Hexagonal Rb3FeCo2F9 from first principles

The starting structure is that of CsFeF3 (P63/mmc), with the Fe on one of its sites replaced by Co, and Cs replaced by Rb.

Method
VASP relaxed the atoms and the lattice in PBE+U, with PBE PAW potentials (F, Fe_pv, Co, Rb_sv), a 520 eV cutoff, Gaussian smearing of 0.05 eV, U = 5.3 eV on Fe d, U = 3.32 eV on Co d and 4×4×2 k-points along the computed cell's own vectors. r2SCAN was run once at that geometry, with no U, from the same starting spins. The spins are collinear and spin–orbit coupling is left out, so no moment has an orbital part. An atom's moment is the part within a sphere round it, so the atoms' moments needn't add up to the cell's. In a test, such moments on V to Ni lay typically 0.2 to 0.4 μB from measured ordered moments. In a test, a search of spin orders like the one below ended with antiparallel spins for three in four known antiferromagnets, and with parallel ones for seven in eight ferromagnets.

Computing times, on virtual CPUs of a shared Intel Xeon server
Method | k-points | Work | Runs | Total CPU time
PBE+U (VASP) | 4×4×2 | 1 cell of 30 atoms, relaxed | 6 | 11 h
r2SCAN (VASP) | 4×4×2 | 1 cell of 30 atoms, fixed geometry | 1 | 18 h
A total includes any relaxation, mostly from another method's geometry, and further runs for band edges, spin states, other properties or references, whose cells and meshes can differ.

The PBE+U formation energy is against the pure elements, each relaxed by the same method but with no U on Fe or Co. It includes the fitted corrections of Wang et al. (2021) that the Materials Project uses: −0.462 eV for each F, −2.256 eV for each Fe and −1.638 eV for each Co. In a test on known compounds, such values lay typically 0.05 eV per atom from measured enthalpies, and over 0.18 in one case of ten. It doesn't show whether the crystal is stable against other compounds.

Structure
The crystal is hexagonal (P63/mmc). Its 30-atom cell in JSON:
{"lattice_angstrom": [[6.0617, 0.0, 0.0], [-3.0308, 5.2496, 0.0], [0.0, 0.0, 14.6486]], "species": ["F", "F", "F", "F", "F", "F", "F", "F", "F", "F", "F", "F", "F", "F", "F", "F", "F", "F", "Fe", "Fe", "Co", "Co", "Co", "Co", "Rb", "Rb", "Rb", "Rb", "Rb", "Rb"], "fractional": [[0.1677, 0.8323, 0.5798], [0.1677, 0.3354, 0.9202], [0.6646, 0.8323, 0.9202], [0.1677, 0.8323, 0.9202], [0.8323, 0.1677, 0.4202], [0.3354, 0.1677, 0.0798], [0.0375, 0.5188, 0.75], [0.5188, 0.0375, 0.25], [0.5188, 0.4812, 0.25], [0.4812, 0.5188, 0.75], [0.4812, 0.9625, 0.75], [0.9625, 0.4812, 0.25], [0.6646, 0.8323, 0.5798], [0.8323, 0.6646, 0.0798], [0.8323, 0.1677, 0.0798], [0.3354, 0.1677, 0.4202], [0.1677, 0.3354, 0.5798], [0.8323, 0.6646, 0.4202], [0.0, 0.0, 0.5], [0.0, 0.0, 0.0], [0.6667, 0.3333, 0.1533], [0.3333, 0.6667, 0.6533], [0.3333, 0.6667, 0.8467], [0.6667, 0.3333, 0.3467], [0.0, 0.0, 0.75], [0.0, 0.0, 0.25], [0.6667, 0.3333, 0.5983], [0.3333, 0.6667, 0.0983], [0.3333, 0.6667, 0.4017], [0.6667, 0.3333, 0.9017]]}

Spin moments in μB, in the same order of atoms:
PBE+U: 0.04 0.01 0.01 0.01 0.04 0.01 0.06 0.06 0.06 0.06 0.06 0.06 0.04 0.01 0.01 0.04 0.04 0.04 3.80 −3.76 2.77 2.79 2.77 2.79 0.00 0.00 0.00 0.00 0.00 0.00
r2SCAN: 0.06 0.00 0.00 0.00 0.06 0.00 0.07 0.07 0.07 0.07 0.07 0.07 0.06 0.00 0.00 0.06 0.06 0.06 3.77 −3.67 2.73 2.75 2.73 2.75 0.00 0.00 0.00 0.00 0.00 0.00

Results
Property | Method and value
Net spin moment of the 30-atom cell | PBE+U gives 12.00 μB, r2SCAN gives 11.99 μB
Formation energy | PBE+U gives −2.697 eV/atom
Volume | PBE+U gives 15.54 Å³ per atom

In PBE+U the state given has antiparallel spins that don't cancel, and a gap at the computed k-points. Its spins started with sizes of 5 μB on Fe and 4 μB on Co. The crystal was first relaxed from a start with parallel spins, and two other patterns of signs were then tried at that geometry. The lower lay 10 meV per atom of Co or Fe below the first state, so it was relaxed in its turn and is the one given. The first had parallel spins, with a net moment of 20.00 μB for this cell. An order that wasn't tried may lie lower. The relaxation kept the symmetry of the atoms and their starting spins. Any distortions of under 0.02 Å were then averaged out.